Magnetic moments of Sc3Ru2CoGe3 (Amm2)

The starting structure is that of NbRuSi (Ima2), with the Ru on one of its sites replaced by Co, Si replaced by Ge, and Nb replaced by Sc.

VASP relaxed the atoms and the lattice in PBE, with PBE PAW potentials (Sc_sv, Co, Ge_d, Ru_pv), a 520 eV cutoff, Gaussian smearing of 0.1 eV and 5×5×5 k-points along the computed cell's own vectors. The spins are collinear and spin–orbit coupling is left out, so no moment has an orbital part. An atom's moment is the part within a sphere round it, so the atoms' moments needn't add up to the cell's.

Computing times, on virtual CPUs of a shared Intel Xeon server
Method | k-points | Work | Runs | Total CPU time
PBE (VASP) | 5×5×5 | 1 cell of 18 atoms, relaxed | 4 | 4.1 h
A total includes any relaxation, mostly from another method's geometry, and further runs for band edges, spin states, other properties or references, whose cells and meshes can differ.

The PBE formation energy is against the pure elements, each relaxed by the same method, and has no fitted corrections. In a test on known compounds, such values lay typically 0.05 eV per atom from measured enthalpies, and over 0.18 in one case of ten. It doesn't show whether the crystal is stable against other compounds.

The crystal is orthorhombic (Amm2). Its 18-atom cell in POSCAR format:
Sc3Ru2CoGe3
1.0
-3.6053 5.9615 3.3695
3.6053 -5.9615 3.3695
3.6053 5.9615 -3.3695
Sc Co Ge Ru
6 2 6 4
Direct
0.9081 0.45 0.9581
0.4918 0.95 0.0419
0.4918 0.45 0.5419
0.9081 0.95 0.4581
0.1024 0.8524 0.75
0.1024 0.3524 0.25
0.7527 0.2527 0.5
0.7527 0.7527 0
0.5232 0.2732 0.75
0.5232 0.7732 0.25
0.157 0.4947 0.6624
0.8323 0.4947 0.3376
0.157 0.9947 0.1624
0.8323 0.9947 0.8376
0.2577 0.3807 0.8771
0.5036 0.3807 0.1229
0.2577 0.8807 0.3771
0.5036 0.8807 0.6229

Spin moments in μB, in the same order of atoms:
PBE: 0.00 0.00 0.00 0.00 0.00 0.00 0.00 0.00 0.00 0.00 0.00 0.00 0.00 0.00 0.00 0.00 0.00 0.00

Property | Method and value
Net spin moment of the 18-atom cell | PBE gives 0.00 μB
Formation energy | PBE gives −0.734 eV/atom
Volume | PBE gives 16.09 Å³ per atom

In PBE the state given has no atom with a moment of 0.1 μB or more, and no gap or one of under 0.1 eV. Its spins started with sizes of 2.5 μB on Co. The crystal was first relaxed from a start with parallel spins, and one other pattern of signs was then tried at that geometry. That ended with much the same moments as the first. An order that wasn't tried may lie lower. The relaxation kept the symmetry of the atoms and their starting spins. Any distortions of under 0.02 Å were then averaged out. The crystal started in the space group Ima2 and ended in Amm2.